Computed properties of Cd5Zn2Se2Te5 (R3m)

The starting structure is that of CdTe (F-43m), with 2/7 of the Cd replaced by Zn and 2/7 of the Te replaced by Se in one ordered arrangement.

VASP relaxed the cell in r2SCAN, with PBE PAW potentials (Zn, Se, Cd, Te), a 450 eV cutoff, Gaussian smearing of 0.02 eV. That geometry also served for the hybrid HSE06 (VASP). A copy was also relaxed with PBEsol (VASP).

Computing times, on virtual CPUs of a shared Intel Xeon server
Method | k-points | One run
r2SCAN (VASP) | 7×7×7 | 6.9 min on 16 CPUs
PBEsol (VASP) | 7×7×7 | 4.3 min on 8 CPUs
HSE06 (VASP) | 4×4×4 | 50 min on 16 CPUs
One run is the wall time to compute the 14-atom cell from scratch, at fixed geometry with those k-points, plus any analysis of its bands, orbitals and charges, which differs between methods.

Spin-orbit coupling is left out of the properties listed below, though the crystal holds Te.

data_Cd5Zn2Se2Te5
_symmetry_space_group_name_H-M 'R3m'
_symmetry_Int_Tables_number 160
_cell_length_a 4.457
_cell_length_b 4.457
_cell_length_c 76.919
_cell_angle_alpha 90
_cell_angle_beta 90
_cell_angle_gamma 120
loop_
_atom_site_label
_atom_site_fract_x
_atom_site_fract_y
_atom_site_fract_z
Zn1 0 0 0.1402
Zn2 0 0 0.5693
Se1 0 0 0.7537
Se2 0 0 0.4655
Cd1 0 0 0.0019
Cd2 0 0 0.7193
Cd3 0 0 0.4309
Cd4 0 0 0.8553
Cd5 0 0 0.2844
Te1 0 0 0.0385
Te2 0 0 0.1745
Te3 0 0 0.892
Te4 0 0 0.6036
Te5 0 0 0.321

Property | Method and value
Band gap (eV) | r2SCAN gives 0.66, HSE06 gives 1.08, PBEsol gives 0.21
Formation energy (eV/atom) | r2SCAN gives −0.581, PBEsol gives −0.403
Volume per atom (Å³) | r2SCAN gives 31.50, PBEsol gives 30.69
Harmonic-mean electron mass (m_e) | r2SCAN gives 0.109
Harmonic-mean hole mass (m_e) | r2SCAN gives 0.27

In r2SCAN the gap is direct; the valence edge is mainly Te p.

At 0 K, the machine-learned potential SevenNet-0 finds no imaginary vibration in a supercell of 56 atoms.